Relaxed structures: InAlN2

Biaxial strain was applied to InAlN2 in the (0001) plane. Positive strain is tensile. Indices refer to the conventional cell of the ordered crystal (P3m1). The atoms and the rest of the lattice relaxed, so that the only stress is the imposed one.

InAlN2 (P3m1), -1% biaxial strain in the (0001) plane, relaxed in PBEsol (VASP):
{"group": "P3m1", "cell": {"a": 3.274, "c": 5.48}, "sites": [["Al", "1a", 0, 0, 0.0049], ["In", "1b", "1/3", "2/3", 0.507], ["N", "1a", 0, 0, 0.3448], ["N", "1b", "1/3", "2/3", 0.9033]]}

InAlN2 (P3m1), -0.5% biaxial strain in the (0001) plane, relaxed in PBEsol (VASP):
{"group": "P3m1", "cell": {"a": 3.291, "c": 5.464}, "sites": [["Al", "1a", 0, 0, 0.0045], ["In", "1b", "1/3", "2/3", 0.5059], ["N", "1a", 0, 0, 0.3457], ["N", "1b", "1/3", "2/3", 0.9038]]}

InAlN2 (P3m1), +0.5% biaxial strain in the (0001) plane, relaxed in PBEsol (VASP):
{"group": "P3m1", "cell": {"a": 3.324, "c": 5.433}, "sites": [["Al", "1a", 0, 0, 0.0038], ["In", "1b", "1/3", "2/3", 0.5038], ["N", "1a", 0, 0, 0.3476], ["N", "1b", "1/3", "2/3", 0.9049]]}

InAlN2 (P3m1), +1% biaxial strain in the (0001) plane, relaxed in PBEsol (VASP):
{"group": "P3m1", "cell": {"a": 3.34, "c": 5.417}, "sites": [["Al", "1a", 0, 0, 0.0034], ["In", "1b", "1/3", "2/3", 0.5027], ["N", "1a", 0, 0, 0.3485], ["N", "1b", "1/3", "2/3", 0.9054]]}

InAlN2 (P3m1), +1% biaxial strain in the (0001) plane, other dimensions held, relaxed in PBEsol (VASP):
{"group": "P3m1", "cell": {"a": 3.34, "c": 5.449}, "sites": [["Al", "1a", 0, 0, 0.004], ["In", "1b", "1/3", "2/3", 0.5032], ["N", "1a", 0, 0, 0.3479], ["N", "1b", "1/3", "2/3", 0.9049]]}
